Relaxed structures: SrMgH4

In SrMgH4, every Mg atom was replaced by Zn or Ba. Each began in the structure of SrMgH4, and the atoms and the lattice relaxed within its symmetry.

SrZnH4 (P4/mmm), unstable to distortion according to a learned potential, relaxed in PBE (Quantum ESPRESSO):
{"group": "P4/mmm", "cell": {"a": 3.652, "c": 5.259}, "sites": [["H", "4i", 0, 0.5, 0.21], ["Sr", "1d", 0.5, 0.5, 0.5], ["Zn", "1a", 0, 0, 0]]}
